Crystal record: GdBSiO5 (P3121)

The starting structure is that of LaBSiO5 (P3121), with La replaced by Gd.

VASP relaxed the atoms and the lattice in PBE+U, with PBE PAW potentials (B, O, Si, Gd), a 520 eV cutoff, Gaussian smearing of 0.05 eV, U = 6 eV on Gd f and 4×4×4 k-points along the computed cell's own vectors. The spins are collinear and spin–orbit coupling is left out, so no moment has an orbital part. An atom's moment is the part within a sphere round it, so the atoms' moments needn't add up to the cell's. In a test, a search of spin orders like the one below ended with antiparallel spins for three in four known antiferromagnets, and with parallel ones for seven in eight ferromagnets.

Computing times, on virtual CPUs of a shared Intel Xeon server
Method | k-points | Work | Runs | Total CPU time
PBE+U (VASP) | 4×4×4 | 1 cell of 24 atoms, relaxed | 3 | 3.6 h
A total includes any relaxation, mostly from another method's geometry, and further runs for band edges, spin states, other properties or references, whose cells and meshes can differ.

A machine-learned potential finds that the relaxed structure, once disturbed, distorts and gains about 13 meV per atom or more. The PBE+U formation energy is against the pure elements, each relaxed by the same method. It includes the fitted corrections of Wang et al. (2021) that the Materials Project uses: −0.687 eV for each O. In a test on known compounds, such values lay typically 0.05 eV per atom from measured enthalpies, and over 0.18 in one case of ten. It doesn't show whether the crystal is stable against other compounds.

The crystal is trigonal (P3121). Its 24-atom cell in extended XYZ format, in Å:
24
Lattice="6.7119 0 0 -3.356 5.8127 0 0 0 6.7584" pbc="T T T"
B 2.99 5.178 0
B -0.366 0.634 4.506
B 0.733 0 2.253
O -0.311 5.016 4.472
O -0.833 3.036 6.725
O 1.144 3.574 2.219
O 0.288 0 5.632
O -0.144 0.249 1.126
O 3.212 5.563 3.379
O 3.472 3.761 0.199
O 1.718 1.127 2.452
O 4.877 0.925 4.704
O 0.116 2.052 4.307
O -1.638 4.686 2.054
O 1.521 4.888 6.56
O 4.5 2.239 2.286
O 2.523 2.777 4.539
O 3.045 0.796 0.033
Si 1.433 2.483 3.379
Si -1.923 3.33 1.126
Si 3.845 0 5.632
Gd 1.378 2.387 0
Gd -1.978 3.426 4.506
Gd 3.956 0 2.253

Spin moments in μB, in the same order of atoms:
PBE+U: 0.00 0.00 0.00 −0.01 −0.01 −0.01 0.00 0.00 0.00 −0.01 −0.01 −0.01 −0.01 −0.01 −0.01 −0.01 −0.01 −0.01 0.00 0.00 0.00 6.84 6.84 6.84

Net spin moment of the 24-atom cell: PBE+U gives 21.00 μB
Formation energy: PBE+U gives −3.378 eV/atom
Volume: PBE+U gives 10.99 Å³ per atom

In PBE+U the state given has parallel spins, and a gap at the computed k-points. Its spins started with sizes of 7 μB on Gd. The crystal was first relaxed from a start with parallel spins, and one other pattern of signs was then tried at that geometry. The first state is the one given. The other had antiparallel spins that don't cancel, with a net moment of 7.00 μB for this cell, and lay within 1 meV per atom of Gd of it, above or below. So small a difference leaves the true order open. The relaxation kept the symmetry of the atoms and their starting spins. Any distortions of under 0.02 Å were then averaged out.